WBiO4 (Pnc2)

WBiO4 was derived from MoBiO4 (Pnc2) by replacing Mo by W.

Our DFT code relaxed the cell in r2SCAN, with our DFT code's soft PAW datasets, plane waves to 500 eV, Gaussian smearing of 0.1 eV. A copy was also relaxed with the hybrid HSE06 (our DFT code) and PBEsol (our DFT code).

Computing times, on virtual CPUs of a shared Intel Xeon server
Method | k-points | One run
r2SCAN (our DFT code) | 6×6×5 | 4.4 min on 1 CPU
PBEsol (our DFT code) | 6×6×5 | 2.9 min on 1 CPU
r2SCAN+rVV10 (our DFT code) | 6×6×5 | 2.9 min on 1 CPU
sX-LDA (VASP) | 3×3×3 | not given
HSE06 (our DFT code) | 6×6×5 | 3.1 min on 12 CPUs
One run is the wall time to compute the 12-atom cell from scratch, at fixed geometry with those k-points, plus any analysis of its bands, orbitals and charges, which differs between methods.

The cell's proportions changed by 25% as it relaxed. HSE06 tends to make a metal's bands too wide and its moments too large, so a GGA is often nearer to measurement. The density of states is a broadened average over interpolated bands, and can be 20% or more from the value at the Fermi level itself. A review of the runs doubts the band gap from HSE06 (our DFT code) and sX-LDA (VASP), as the run may have ended in a false, metastable or unconverged electronic or spin state.

data_WBiO4
_symmetry_space_group_name_H-M 'Pnc2'
_symmetry_Int_Tables_number 30
_cell_length_a 6.202
_cell_length_b 5.084
_cell_length_c 5.566
_cell_angle_alpha 90
_cell_angle_beta 90
_cell_angle_gamma 90
loop_
_atom_site_label
_atom_site_fract_x
_atom_site_fract_y
_atom_site_fract_z
O1 0.222 0.1319 0.3353
O2 0.5885 0.2482 0.1077
W1 0.5 0 0.4024
Bi1 0 0 0.0468

Formation energy (eV/atom): r2SCAN gives −1.784, HSE06 gives −1.577, PBEsol gives −1.717
Volume per atom (Å³): r2SCAN gives 14.62, HSE06 gives 14.86, PBEsol gives 14.08
Density of states within 0.4 eV of E_F (states/eV per atom): r2SCAN gives 0.26, HSE06 gives 0.21, PBEsol gives 0.34
Highest phonon at Γ (cm⁻¹): r2SCAN gives 951, PBEsol gives 891

It has no band gap in r2SCAN. It has none in HSE06 either. The machine-learned potential MACE-MPA-0 has no result, as it relaxes the crystal to another structure.

At 0 K, r2SCAN finds it unstable, with imaginary vibration at the zone centre (down to 55i cm⁻¹).